Relaxed structures: Zr6SiP2

In Zr6SiP2, every Si atom was replaced by Ga or Ge. Each began in the structure of Zr6SiP2, and the atoms and the lattice relaxed within its symmetry.

Zr6SiP2 (P-62m), relaxed in r2SCAN+SOC (our DFT code):
{"group": "P-62m", "cell": {"a": 7.184, "c": 3.837}, "sites": [["P", "2d", "1/3", "2/3", 0.5], ["Si", "1a", 0, 0, 0], ["Zr", "3f", 0, 0.4099, 0], ["Zr", "3g", 0, 0.7445, 0.5]]}

Zr6GaP2 (P-62m), relaxed in PBEsol (Quantum ESPRESSO):
{"group": "P-62m", "cell": {"a": 7.203, "c": 3.76}, "sites": [["Ga", "1a", 0, 0, 0], ["P", "2d", "1/3", "2/3", 0.5], ["Zr", "3f", 0, 0.4144, 0], ["Zr", "3g", 0, 0.7402, 0.5]]}

Zr6GaP2 (P-62m), relaxed in r2SCAN+SOC (our DFT code):
{"group": "P-62m", "cell": {"a": 7.262, "c": 3.815}, "sites": [["Ga", "1a", 0, 0, 0], ["P", "2d", "1/3", "2/3", 0.5], ["Zr", "3f", 0, 0.4136, 0], ["Zr", "3g", 0, 0.742, 0.5]]}

Zr6GaP2 (P-62m), relaxed in HSE06 (our DFT code):
{"group": "P-62m", "cell": {"a": 7.236, "c": 3.805}, "sites": [["Ga", "1a", 0, 0, 0], ["P", "2d", "1/3", "2/3", 0.5], ["Zr", "3f", 0, 0.4137, 0], ["Zr", "3g", 0, 0.7422, 0.5]]}

Zr6GeP2 (P-62m), relaxed in PBEsol (Quantum ESPRESSO):
{"group": "P-62m", "cell": {"a": 7.155, "c": 3.794}, "sites": [["Ge", "1a", 0, 0, 0], ["P", "2d", "1/3", "2/3", 0.5], ["Zr", "3f", 0, 0.4124, 0], ["Zr", "3g", 0, 0.7399, 0.5]]}

Zr6GeP2 (P-62m), relaxed in r2SCAN+SOC (our DFT code):
{"group": "P-62m", "cell": {"a": 7.217, "c": 3.842}, "sites": [["Ge", "1a", 0, 0, 0], ["P", "2d", "1/3", "2/3", 0.5], ["Zr", "3f", 0, 0.4118, 0], ["Zr", "3g", 0, 0.7411, 0.5]]}

Zr6GeP2 (P-62m), relaxed in HSE06 (our DFT code):
{"group": "P-62m", "cell": {"a": 7.186, "c": 3.829}, "sites": [["Ge", "1a", 0, 0, 0], ["P", "2d", "1/3", "2/3", 0.5], ["Zr", "3f", 0, 0.4116, 0], ["Zr", "3g", 0, 0.7414, 0.5]]}
